Orthorhombic MoAlO4 from first principles

This crystal was derived from MoInO4 (Cmmm) by replacing In by Al.

Method
Structure relaxed by r2SCAN in our DFT code. Also run on that structure: RPA@r2SCAN (VASP). Relaxed separately: the hybrid HSE06 (our DFT code) and PBEsol (our DFT code).

Computing times, on virtual CPUs of a shared AMD EPYC server
Method | k-points | One run
r2SCAN (our DFT code) | 8×8×11 | 49 s on 1 CPU
PBEsol (our DFT code) | 8×8×11 | 29 s on 1 CPU
r2SCAN+rVV10 (VASP) | 8×8×11 | not given
MGGAC (VASP) | 8×8×11 | not given
HSE06 (our DFT code) | 8×8×10 | 28 s on 4 CPUs
RPA@r2SCAN (VASP) | n/a | not given
PBEsol+DMFT (w2dynamics) | 16×10×10 | not given
One run is the wall time to compute the 6-atom cell from scratch, at fixed geometry with those k-points, plus any analysis of its bands, orbitals and charges, which differs between methods. The RPA's time for a cell covers about twenty starts of its program, on the primitive cell and several k-meshes, which count as one run. DMFT's k-points and times are for primitive cells, which can have fewer atoms, and one run covers its bands and all the iterations of its loop.

The RPA's numerical error is about 5 meV per atom in a crystal with a clear gap and 15 in one without (40 in a magnetic metal), or at times three times that, so it doesn't resolve smaller differences. HSE06 tends to make a metal's bands too wide and its moments too large, so a GGA is often nearer to measurement. The density of states is a broadened average over interpolated bands, and can be 20% or more from the value at the Fermi level itself.

Structure
{"space_group": "Cmmm (No. 65)", "abc_angstrom": [6.326, 6.613, 2.825], "angles": [90, 90, 90], "sites": [["O", "4h", 0.1993, 0, 0.5], ["O", "4i", 0, 0.2863, 0], ["Mo", "2c", 0, 0.5, 0.5], ["Al", "2a", 0, 0, 0]]}

Properties
Property | Method and value
Formation energy (eV/atom) | r2SCAN gives −2.567, HSE06 gives −2.361, PBEsol gives −2.432, RPA@r2SCAN gives −2.487
Volume per atom (Å³) | r2SCAN gives 9.85, HSE06 gives 9.75, PBEsol gives 9.84
Bulk modulus (GPa) | HSE06 gives 260, PBEsol gives 244
Density of states at E_F (states/eV per atom) | r2SCAN gives 0.20, HSE06 gives 0.06, PBEsol gives 0.23
Shear modulus (GPa) | HSE06 gives 153, PBEsol gives 139
Debye temperature from elasticity (K) | HSE06 gives 830, PBEsol gives 794
Highest phonon at Γ (cm⁻¹) | r2SCAN gives 864, HSE06 gives 886, PBEsol gives 845

It has no band gap in r2SCAN, and the states at the Fermi level are mainly Mo d and O p. It has none in HSE06 either. Dynamical mean-field theory (PBEsol+DMFT in w2dynamics; U = 3.7 eV and J = 0.53 eV on Mo d; a static U of 8 eV on O p) describes the paramagnet at 600 K. Such results depend on U and J, and some true Mott insulators stay metals. The paramagnet is a Fermi liquid. It has a mass enhancement of 1.2 and no large unscreened d moment.

Stability
At 0 K, r2SCAN finds no imaginary vibration at the zone centre.